Relaxed structures: CdHg6Te7

In CdHg6Te7, every Te atom was replaced by S or Se. Each began in the structure of CdHg6Te7, and the atoms and the lattice relaxed within its symmetry.

CdHg6Te7 (R3m), relaxed in HSE06:
{"group": "R3m", "cell": {"a": 4.64, "c": 79.551}, "sites": [["Cd", "3a", 0, 0, 0.1428], ["Hg", "3a", 0, 0, 0.2857], ["Hg", "3a", 0, 0, 0.4286], ["Hg", "3a", 0, 0, 0.5714], ["Hg", "3a", 0, 0, 0.7143], ["Hg", "3a", 0, 0, 0.8572], ["Hg", "3a", 0, 0, 0], ["Te", "3a", 0, 0, 0.0357], ["Te", "3a", 0, 0, 0.1786], ["Te", "3a", 0, 0, 0.3214], ["Te", "3a", 0, 0, 0.4643], ["Te", "3a", 0, 0, 0.6071], ["Te", "3a", 0, 0, 0.75], ["Te", "3a", 0, 0, 0.8929]]}

CdHg6Te7 (R3m), relaxed in PBEsol0:
{"group": "R3m", "cell": {"a": 4.573, "c": 78.38}, "sites": [["Cd", "3a", 0, 0, 0.8572], ["Hg", "3a", 0, 0, 0], ["Hg", "3a", 0, 0, 0.1428], ["Hg", "3a", 0, 0, 0.2858], ["Hg", "3a", 0, 0, 0.4286], ["Hg", "3a", 0, 0, 0.5715], ["Hg", "3a", 0, 0, 0.7143], ["Te", "3a", 0, 0, 0.1071], ["Te", "3a", 0, 0, 0.25], ["Te", "3a", 0, 0, 0.3928], ["Te", "3a", 0, 0, 0.5357], ["Te", "3a", 0, 0, 0.6786], ["Te", "3a", 0, 0, 0.8214], ["Te", "3a", 0, 0, 0.9643]]}

CdHg6S7 (R3m), relaxed in PBEsol:
{"group": "R3m", "cell": {"a": 4.151, "c": 71.092}, "sites": [["Cd", "3a", 0, 0, 0.1427], ["Hg", "3a", 0, 0, 0], ["Hg", "3a", 0, 0, 0.2856], ["Hg", "3a", 0, 0, 0.4289], ["Hg", "3a", 0, 0, 0.5712], ["Hg", "3a", 0, 0, 0.7145], ["Hg", "3a", 0, 0, 0.8569], ["S", "3a", 0, 0, 0.0358], ["S", "3a", 0, 0, 0.1783], ["S", "3a", 0, 0, 0.3214], ["S", "3a", 0, 0, 0.4647], ["S", "3a", 0, 0, 0.607], ["S", "3a", 0, 0, 0.7502], ["S", "3a", 0, 0, 0.8926]]}

CdHg6S7 (R3m), relaxed in HSE06:
{"group": "R3m", "cell": {"a": 4.185, "c": 71.706}, "sites": [["Cd", "3a", 0, 0, 0.8573], ["Hg", "3a", 0, 0, 0.143], ["Hg", "3a", 0, 0, 0.2856], ["Hg", "3a", 0, 0, 0.4287], ["Hg", "3a", 0, 0, 0.5712], ["Hg", "3a", 0, 0, 0.7143], ["Hg", "3a", 0, 0, 0], ["S", "3a", 0, 0, 0.1073], ["S", "3a", 0, 0, 0.2498], ["S", "3a", 0, 0, 0.3929], ["S", "3a", 0, 0, 0.5354], ["S", "3a", 0, 0, 0.6786], ["S", "3a", 0, 0, 0.8217], ["S", "3a", 0, 0, 0.9642]]}

CdHg6S7 (R3m), relaxed in PBEsol0:
{"group": "R3m", "cell": {"a": 4.131, "c": 70.769}, "sites": [["Cd", "3a", 0, 0, 0.8573], ["Hg", "3a", 0, 0, 0.143], ["Hg", "3a", 0, 0, 0.2856], ["Hg", "3a", 0, 0, 0.4287], ["Hg", "3a", 0, 0, 0.5712], ["Hg", "3a", 0, 0, 0.7143], ["Hg", "3a", 0, 0, 0], ["S", "3a", 0, 0, 0.1073], ["S", "3a", 0, 0, 0.2498], ["S", "3a", 0, 0, 0.3929], ["S", "3a", 0, 0, 0.5354], ["S", "3a", 0, 0, 0.6786], ["S", "3a", 0, 0, 0.8216], ["S", "3a", 0, 0, 0.9642]]}

CdHg6Se7 (R3m), relaxed in PBEsol:
{"group": "R3m", "cell": {"a": 4.334, "c": 74.206}, "sites": [["Cd", "3a", 0, 0, 0.8572], ["Hg", "3a", 0, 0, 0.1431], ["Hg", "3a", 0, 0, 0.2856], ["Hg", "3a", 0, 0, 0.4288], ["Hg", "3a", 0, 0, 0.5711], ["Hg", "3a", 0, 0, 0.7144], ["Hg", "3a", 0, 0, 0], ["Se", "3a", 0, 0, 0.1074], ["Se", "3a", 0, 0, 0.2498], ["Se", "3a", 0, 0, 0.393], ["Se", "3a", 0, 0, 0.5353], ["Se", "3a", 0, 0, 0.6786], ["Se", "3a", 0, 0, 0.8217], ["Se", "3a", 0, 0, 0.9642]]}

CdHg6Se7 (R3m), relaxed in HSE06:
{"group": "R3m", "cell": {"a": 4.366, "c": 74.834}, "sites": [["Cd", "3a", 0, 0, 0.1427], ["Hg", "3a", 0, 0, 0], ["Hg", "3a", 0, 0, 0.2857], ["Hg", "3a", 0, 0, 0.4288], ["Hg", "3a", 0, 0, 0.5713], ["Hg", "3a", 0, 0, 0.7144], ["Hg", "3a", 0, 0, 0.857], ["Se", "3a", 0, 0, 0.0358], ["Se", "3a", 0, 0, 0.1784], ["Se", "3a", 0, 0, 0.3214], ["Se", "3a", 0, 0, 0.4646], ["Se", "3a", 0, 0, 0.6071], ["Se", "3a", 0, 0, 0.7502], ["Se", "3a", 0, 0, 0.8927]]}

CdHg6Se7 (R3m), relaxed in PBEsol0:
{"group": "R3m", "cell": {"a": 4.305, "c": 73.784}, "sites": [["Cd", "3a", 0, 0, 0.1427], ["Hg", "3a", 0, 0, 0], ["Hg", "3a", 0, 0, 0.2857], ["Hg", "3a", 0, 0, 0.4288], ["Hg", "3a", 0, 0, 0.5713], ["Hg", "3a", 0, 0, 0.7144], ["Hg", "3a", 0, 0, 0.857], ["Se", "3a", 0, 0, 0.0358], ["Se", "3a", 0, 0, 0.1784], ["Se", "3a", 0, 0, 0.3214], ["Se", "3a", 0, 0, 0.4646], ["Se", "3a", 0, 0, 0.6071], ["Se", "3a", 0, 0, 0.7502], ["Se", "3a", 0, 0, 0.8927]]}
